Relaxed structures: Sn2SiGe3

In Sn2SiGe3, every Sn atom was replaced by C or Pb. Each began in the structure of Sn2SiGe3, and the atoms and the lattice relaxed within its symmetry.

Sn2SiGe3 (Cm), relaxed in r2SCAN:
{"group": "Cm", "cell": {"a": 13.85, "b": 4.198, "c": 5.952, "beta": 115.2}, "sites": [["Ge", "2a", 0.1612, 0.5, 0.6496], ["Ge", "2a", 0.1751, 0, 0.4335], ["Ge", "2a", 0.4988, 0, 0.722], ["Si", "2a", 0.3321, 0, 0.3558], ["Sn", "2a", 0.0075, 0, 0.9954], ["Sn", "2a", 0.3252, 0.5, 0.0937]]}

C2SiGe3 (Cm), relaxed in PBEsol:
{"group": "Cm", "cell": {"a": 11.462, "b": 3.313, "c": 5.048, "beta": 114.96}, "sites": [["C", "2a", 0.36, 0.5, 0.0887], ["C", "2a", 0.4754, 0.5, 0.0118], ["Ge", "2a", 0.1509, 0, 0.3536], ["Ge", "2a", 0.1859, 0.5, 0.7305], ["Ge", "2a", 0.4865, 0, 0.7905], ["Si", "2a", 0.3413, 0, 0.2748]]}

Pb2SiGe3 (Cm), relaxed in r2SCAN:
{"group": "Cm", "cell": {"a": 14.109, "b": 4.276, "c": 6.111, "beta": 115.2}, "sites": [["Ge", "2a", 0.1585, 0.5, 0.6416], ["Ge", "2a", 0.1783, 0, 0.4417], ["Ge", "2a", 0.4988, 0, 0.7117], ["Pb", "2a", 0.0104, 0, 0.9959], ["Pb", "2a", 0.3219, 0.5, 0.0938], ["Si", "2a", 0.3321, 0, 0.3653]]}

Pb2SiGe3 (Cm), relaxed in PBEsol:
{"group": "Cm", "cell": {"a": 14.076, "b": 4.266, "c": 6.099, "beta": 115.21}, "sites": [["Ge", "2a", 0.1584, 0.5, 0.641], ["Ge", "2a", 0.1785, 0, 0.4425], ["Ge", "2a", 0.4986, 0, 0.7118], ["Pb", "2a", 0.0107, 0, 0.997], ["Pb", "2a", 0.3217, 0.5, 0.093], ["Si", "2a", 0.332, 0, 0.3647]]}

Pb2SiGe3 (Cm), held on the lattice of Sn2SiGe3, relaxed in r2SCAN:
{"group": "Cm", "cell": {"a": 13.85, "b": 4.198, "c": 5.952, "beta": 115.2}, "sites": [["Ge", "2a", 0.1581, 0.5, 0.6402], ["Ge", "2a", 0.1786, 0, 0.4432], ["Ge", "2a", 0.499, 0, 0.7127], ["Pb", "2a", 0.0106, 0, 0.9973], ["Pb", "2a", 0.3216, 0.5, 0.0924], ["Si", "2a", 0.3321, 0, 0.3642]]}

Pb2SiGe3 (Cm), held on the lattice of Sn2SiGe3, relaxed in PBEsol:
{"group": "Cm", "cell": {"a": 13.818, "b": 4.191, "c": 5.94, "beta": 115.19}, "sites": [["Ge", "2a", 0.1579, 0.5, 0.6393], ["Ge", "2a", 0.179, 0, 0.4442], ["Ge", "2a", 0.4988, 0, 0.713], ["Pb", "2a", 0.011, 0, 0.9986], ["Pb", "2a", 0.3213, 0.5, 0.0915], ["Si", "2a", 0.3321, 0, 0.3635]]}
